Relaxed structures: Zr3AlC2

In Zr3AlC2, one Zr atom in 18 (6-fold site) was replaced by Y, Pb or Bi. All runs used one cell of 36 atoms, in which the atoms and the lattice relaxed.

Y substituting for Zr (6-fold site) in Zr3AlC2 (P63/mmc), 1 in 18, relaxed in r2SCAN:
{"group": "P-31m", "cell": {"a": 5.8, "c": 20.03}, "sites": [["Al", "2e", 0, 0, 0.252], ["Al", "4h", "1/3", "2/3", 0.2513], ["C", "6k", 0, 0.3333, 0.5705], ["C", "6k", 0, 0.3416, 0.9261], ["Y", "1a", 0, 0, 0], ["Zr", "1b", 0, 0, 0.5], ["Zr", "2c", "1/3", "2/3", 0], ["Zr", "2d", "1/3", "2/3", 0.5], ["Zr", "6k", 0, 0.3314, 0.1318], ["Zr", "6k", 0, 0.3334, 0.3704]]}

Y substituting for Zr (6-fold site) in Zr3AlC2 (P63/mmc), 1 in 18, relaxed in PBEsol:
{"group": "P-31m", "cell": {"a": 5.751, "c": 19.872}, "sites": [["Al", "2e", 0, 0, 0.252], ["Al", "4h", "1/3", "2/3", 0.2512], ["C", "6k", 0, 0.3333, 0.5704], ["C", "6k", 0, 0.3414, 0.9263], ["Y", "1a", 0, 0, 0], ["Zr", "1b", 0, 0, 0.5], ["Zr", "2c", "1/3", "2/3", 0], ["Zr", "2d", "1/3", "2/3", 0.5], ["Zr", "6k", 0, 0.3312, 0.1317], ["Zr", "6k", 0, 0.3334, 0.3705]]}

Y substituting for Zr (6-fold site) in Zr3AlC2 (P63/mmc), 1 in 18, relaxed in r2SCAN+SOC:
{"group": "P-31m", "cell": {"a": 5.799, "c": 20.028}, "sites": [["Al", "2e", 0, 0, 0.252], ["Al", "4h", "1/3", "2/3", 0.2513], ["C", "6k", 0, 0.3333, 0.5705], ["C", "6k", 0, 0.3416, 0.9261], ["Y", "1a", 0, 0, 0], ["Zr", "1b", 0, 0, 0.5], ["Zr", "2c", "1/3", "2/3", 0], ["Zr", "2d", "1/3", "2/3", 0.5], ["Zr", "6k", 0, 0.3314, 0.1318], ["Zr", "6k", 0, 0.3334, 0.3704]]}

Y substituting for Zr (6-fold site) in Zr3AlC2 (P63/mmc), 1 in 18, relaxed in HISS:
{"group": "P-31m", "cell": {"a": 5.77, "c": 19.957}, "sites": [["Al", "2e", 0, 0, 0.2519], ["Al", "4h", "1/3", "2/3", 0.2513], ["C", "6k", 0, 0.3333, 0.5704], ["C", "6k", 0, 0.3416, 0.9262], ["Y", "1a", 0, 0, 0], ["Zr", "1b", 0, 0, 0.5], ["Zr", "2c", "1/3", "2/3", 0], ["Zr", "2d", "1/3", "2/3", 0.5], ["Zr", "6k", 0, 0.3314, 0.1313], ["Zr", "6k", 0, 0.3334, 0.3708]]}

Y substituting for Zr (6-fold site) in Zr3AlC2 (P63/mmc), 1 in 18, relaxed in HSE06:
{"group": "P-31m", "cell": {"a": 5.778, "c": 19.972}, "sites": [["Al", "2e", 0, 0, 0.252], ["Al", "4h", "1/3", "2/3", 0.2513], ["C", "6k", 0, 0.3333, 0.5704], ["C", "6k", 0, 0.3414, 0.9262], ["Y", "1a", 0, 0, 0], ["Zr", "1b", 0, 0, 0.5], ["Zr", "2c", "1/3", "2/3", 0], ["Zr", "2d", "1/3", "2/3", 0.5], ["Zr", "6k", 0, 0.3314, 0.1314], ["Zr", "6k", 0, 0.3334, 0.3708]]}

Pb substituting for Zr (6-fold site) in Zr3AlC2 (P63/mmc), 1 in 18, relaxed in r2SCAN:
{"group": "P-31m", "cell": {"a": 5.801, "c": 19.949}, "sites": [["Al", "2e", 0, 0, 0.2517], ["Al", "4h", "1/3", "2/3", 0.2504], ["C", "6k", 0, 0.3333, 0.5707], ["C", "6k", 0, 0.3455, 0.9258], ["Pb", "1a", 0, 0, 0], ["Zr", "1b", 0, 0, 0.5], ["Zr", "2c", "1/3", "2/3", 0], ["Zr", "2d", "1/3", "2/3", 0.5], ["Zr", "6k", 0, 0.3293, 0.1317], ["Zr", "6k", 0, 0.3336, 0.37]]}

Pb substituting for Zr (6-fold site) in Zr3AlC2 (P63/mmc), 1 in 18, relaxed in PBEsol:
{"group": "P-31m", "cell": {"a": 5.754, "c": 19.79}, "sites": [["Al", "2e", 0, 0, 0.2517], ["Al", "4h", "1/3", "2/3", 0.2504], ["C", "6k", 0, 0.3333, 0.5706], ["C", "6k", 0, 0.3458, 0.926], ["Pb", "1a", 0, 0, 0], ["Zr", "1b", 0, 0, 0.5], ["Zr", "2c", "1/3", "2/3", 0], ["Zr", "2d", "1/3", "2/3", 0.5], ["Zr", "6k", 0, 0.3289, 0.1312], ["Zr", "6k", 0, 0.3336, 0.3702]]}

Pb substituting for Zr (6-fold site) in Zr3AlC2 (P63/mmc), 1 in 18, relaxed in r2SCAN+SOC:
{"group": "P-31m", "cell": {"a": 5.8, "c": 19.943}, "sites": [["Al", "2e", 0, 0, 0.2516], ["Al", "4h", "1/3", "2/3", 0.2504], ["C", "6k", 0, 0.3333, 0.5708], ["C", "6k", 0, 0.3456, 0.9258], ["Pb", "1a", 0, 0, 0], ["Zr", "1b", 0, 0, 0.5], ["Zr", "2c", "1/3", "2/3", 0], ["Zr", "2d", "1/3", "2/3", 0.5], ["Zr", "6k", 0, 0.3292, 0.1316], ["Zr", "6k", 0, 0.3336, 0.3699]]}

Pb substituting for Zr (6-fold site) in Zr3AlC2 (P63/mmc), 1 in 18, relaxed in HISS:
{"group": "P-31m", "cell": {"a": 5.764, "c": 19.854}, "sites": [["Al", "2e", 0, 0, 0.251], ["Al", "4h", "1/3", "2/3", 0.25], ["C", "6k", 0, 0.3333, 0.5707], ["C", "6k", 0, 0.342, 0.927], ["Pb", "1a", 0, 0, 0], ["Zr", "1b", 0, 0, 0.5], ["Zr", "2c", "1/3", "2/3", 0], ["Zr", "2d", "1/3", "2/3", 0.5], ["Zr", "6k", 0, 0.33, 0.1307], ["Zr", "6k", 0, 0.3334, 0.3702]]}

Pb substituting for Zr (6-fold site) in Zr3AlC2 (P63/mmc), 1 in 18, relaxed in HSE06:
{"group": "P-31m", "cell": {"a": 5.775, "c": 19.879}, "sites": [["Al", "2e", 0, 0, 0.2512], ["Al", "4h", "1/3", "2/3", 0.2501], ["C", "6k", 0, 0.3333, 0.5707], ["C", "6k", 0, 0.3431, 0.9266], ["Pb", "1a", 0, 0, 0], ["Zr", "1b", 0, 0, 0.5], ["Zr", "2c", "1/3", "2/3", 0], ["Zr", "2d", "1/3", "2/3", 0.5], ["Zr", "6k", 0, 0.3297, 0.1308], ["Zr", "6k", 0, 0.3335, 0.3703]]}

Bi substituting for Zr (6-fold site) in Zr3AlC2 (P63/mmc), 1 in 18, relaxed in r2SCAN:
{"group": "P-31m", "cell": {"a": 5.817, "c": 20.042}, "sites": [["Al", "2e", 0, 0, 0.2533], ["Al", "4h", "1/3", "2/3", 0.2519], ["Bi", "1a", 0, 0, 0], ["C", "6k", 0, 0.3334, 0.5704], ["C", "6k", 0, 0.3511, 0.9232], ["Zr", "1b", 0, 0, 0.5], ["Zr", "2c", "1/3", "2/3", 0], ["Zr", "2d", "1/3", "2/3", 0.5], ["Zr", "6k", 0, 0.3282, 0.1332], ["Zr", "6k", 0, 0.3335, 0.3707]]}

Bi substituting for Zr (6-fold site) in Zr3AlC2 (P63/mmc), 1 in 18, relaxed in PBEsol:
{"group": "P-31m", "cell": {"a": 5.769, "c": 19.888}, "sites": [["Al", "2e", 0, 0, 0.2534], ["Al", "4h", "1/3", "2/3", 0.2519], ["Bi", "1a", 0, 0, 0], ["C", "6k", 0, 0.3333, 0.5702], ["C", "6k", 0, 0.351, 0.9232], ["Zr", "1b", 0, 0, 0.5], ["Zr", "2c", "1/3", "2/3", 0], ["Zr", "2d", "1/3", "2/3", 0.5], ["Zr", "6k", 0, 0.3278, 0.133], ["Zr", "6k", 0, 0.3335, 0.371]]}

Bi substituting for Zr (6-fold site) in Zr3AlC2 (P63/mmc), 1 in 18, relaxed in r2SCAN+SOC:
{"group": "P-31m", "cell": {"a": 5.817, "c": 20.041}, "sites": [["Al", "2e", 0, 0, 0.2534], ["Al", "4h", "1/3", "2/3", 0.2519], ["Bi", "1a", 0, 0, 0], ["C", "6k", 0, 0.3333, 0.5703], ["C", "6k", 0, 0.3518, 0.9231], ["Zr", "1b", 0, 0, 0.5], ["Zr", "2c", "1/3", "2/3", 0], ["Zr", "2d", "1/3", "2/3", 0.5], ["Zr", "6k", 0, 0.3279, 0.1332], ["Zr", "6k", 0, 0.3335, 0.3707]]}

Bi substituting for Zr (6-fold site) in Zr3AlC2 (P63/mmc), 1 in 18, relaxed in HISS:
{"group": "P-31m", "cell": {"a": 5.785, "c": 19.976}, "sites": [["Al", "2e", 0, 0, 0.2532], ["Al", "4h", "1/3", "2/3", 0.2519], ["Bi", "1a", 0, 0, 0], ["C", "6k", 0, 0.3333, 0.5702], ["C", "6k", 0, 0.3495, 0.9236], ["Zr", "1b", 0, 0, 0.5], ["Zr", "2c", "1/3", "2/3", 0], ["Zr", "2d", "1/3", "2/3", 0.5], ["Zr", "6k", 0, 0.3285, 0.1327], ["Zr", "6k", 0, 0.3334, 0.3712]]}

Bi substituting for Zr (6-fold site) in Zr3AlC2 (P63/mmc), 1 in 18, relaxed in HSE06:
{"group": "P-31m", "cell": {"a": 5.794, "c": 19.993}, "sites": [["Al", "2e", 0, 0, 0.2533], ["Al", "4h", "1/3", "2/3", 0.2519], ["Bi", "1a", 0, 0, 0], ["C", "6k", 0, 0.3333, 0.5702], ["C", "6k", 0, 0.35, 0.9234], ["Zr", "1b", 0, 0, 0.5], ["Zr", "2c", "1/3", "2/3", 0], ["Zr", "2d", "1/3", "2/3", 0.5], ["Zr", "6k", 0, 0.3283, 0.1328], ["Zr", "6k", 0, 0.3335, 0.3712]]}
